Monoclinic Rb2NbBr6 from first principles

This crystal was modelled from Tl2NbBr6 (C2/m) by replacing Tl by Rb.

Structure relaxed by r2SCAN in the program VASP. Relaxed separately: PBEsol (VASP) and the machine-learned potential MACE-MPA-0.

Computing times, on virtual CPUs of a shared Intel Xeon server
Method | k-points | One run
r2SCAN (VASP) | 5×5×5 | not given
PBEsol (VASP) | 5×5×5 | not given
MS-B86bl (VASP) | 5×5×5 | not given
MACE-MPA-0 | n/a | under 1 s on 1 CPU
PBEsol+DMFT (w2dynamics) | 6×6×6 | 23 min on 8 CPUs
One run is the wall time to compute the 9-atom cell from scratch, at fixed geometry with those k-points, plus any analysis of its bands, orbitals and charges, which differs between methods. DMFT's k-points and times are for primitive cells, which can have fewer atoms, and one run covers its bands and all the iterations of its loop.

To within 0.02 Å, the relaxed crystal has the higher symmetry Fm-3m. In a test of crystals so near a higher symmetry, about one in twenty had stopped over 1 meV per atom short of its minimum. The formation energy's elemental references include the Br2 molecule. The density of states is a broadened average over interpolated bands, and can be 20% or more from the value at the Fermi level itself.

Property | Method and value
Formation energy (eV/atom) | r2SCAN gives −1.631, PBEsol gives −1.451, MACE-MPA-0 gives −1.486
Volume per atom (Å³) | r2SCAN gives 33.15, PBEsol gives 31.57, MACE-MPA-0 gives 35.52
Bulk modulus (GPa) | MACE-MPA-0 gives 8
Density of states at E_F (states/eV per atom) | r2SCAN gives 1.12, PBEsol gives 0.98

It has no band gap in r2SCAN, and the states at the Fermi level are mainly Nb d. The hybrid HSE06 in the program VASP has no result, as it failed a test of convergence. Dynamical mean-field theory (PBEsol+DMFT in w2dynamics; U = 3.1 eV and J = 0.48 eV on Nb d; a static U of 3 eV on Br p) describes the paramagnet at 600 K. Such results depend on U and J, and some true Mott insulators stay metals. The paramagnet is a bad metal, in which d electrons of Nb scatter too strongly to form quasiparticles, so it has no mass enhancement. It has unscreened d moments of up to 0.9 μB.

At 0 K, MACE-MPA-0 finds a vibration that is very soft or unstable.

Monoclinic, C2/m (No. 12), with a = 12.989 Å, b = 7.501 Å, c = 7.499 Å, β = 125.3°
Br 4i (0.2428, 0, 0.243), 8j (0.0000, 0.243, 0.243)
Nb 2a (0, 0, 0)
Rb 4i (0.2499, 0, 0.750)